Relaxed structures: Ga5P2AsSb2

In Ga5P2AsSb2, every P atom was replaced by N or Bi. Each began in the structure of Ga5P2AsSb2, and the atoms and the lattice relaxed within its symmetry.

Ga5P2AsSb2 (I-4m2), relaxed in revTPSS (VASP):
{"group": "I-4m2", "cell": {"a": 4.08, "c": 28.792}, "sites": [["As", "2c", 0, 0.5, 0.25], ["Ga", "2b", 0, 0, 0.5], ["Ga", "4e", 0, 0, 0.1118], ["Ga", "4e", 0, 0, 0.2981], ["P", "4f", 0, 0.5, 0.6568], ["Sb", "4f", 0, 0.5, 0.0557]]}

Ga5P2AsSb2 (I-4m2), relaxed in MS1 (VASP):
{"group": "I-4m2", "cell": {"a": 4.092, "c": 28.898}, "sites": [["As", "2c", 0, 0.5, 0.25], ["Ga", "2b", 0, 0, 0.5], ["Ga", "4e", 0, 0, 0.1115], ["Ga", "4e", 0, 0, 0.2978], ["P", "4f", 0, 0.5, 0.6568], ["Sb", "4f", 0, 0.5, 0.0555]]}

Ga5N2AsSb2 (I-4m2), relaxed in PBEsol (VASP):
{"group": "I-4m2", "cell": {"a": 3.755, "c": 27.643}, "sites": [["As", "2c", 0, 0.5, 0.25], ["Ga", "2b", 0, 0, 0.5], ["Ga", "4e", 0, 0, 0.1298], ["Ga", "4e", 0, 0, 0.3037], ["N", "4f", 0, 0.5, 0.6617], ["Sb", "4f", 0, 0.5, 0.0626]]}

Ga5Bi2AsSb2 (I-4m2), relaxed in PBEsol (VASP):
{"group": "I-4m2", "cell": {"a": 4.32, "c": 30.569}, "sites": [["As", "2c", 0, 0.5, 0.25], ["Bi", "4f", 0, 0.5, 0.6533], ["Ga", "2b", 0, 0, 0.5], ["Ga", "4e", 0, 0, 0.1002], ["Ga", "4e", 0, 0, 0.2935], ["Sb", "4f", 0, 0.5, 0.0501]]}

Ga5Bi2AsSb2 (I-4m2), relaxed in revTPSS (VASP):
{"group": "I-4m2", "cell": {"a": 4.331, "c": 30.65}, "sites": [["As", "2c", 0, 0.5, 0.25], ["Bi", "4f", 0, 0.5, 0.6534], ["Ga", "2b", 0, 0, 0.5], ["Ga", "4e", 0, 0, 0.1003], ["Ga", "4e", 0, 0, 0.2935], ["Sb", "4f", 0, 0.5, 0.0502]]}

Ga5Bi2AsSb2 (I-4m2), relaxed in MS1 (VASP):
{"group": "I-4m2", "cell": {"a": 4.345, "c": 30.649}, "sites": [["As", "2c", 0, 0.5, 0.25], ["Bi", "4f", 0, 0.5, 0.6529], ["Ga", "2b", 0, 0, 0.5], ["Ga", "4e", 0, 0, 0.1003], ["Ga", "4e", 0, 0, 0.2945], ["Sb", "4f", 0, 0.5, 0.0502]]}
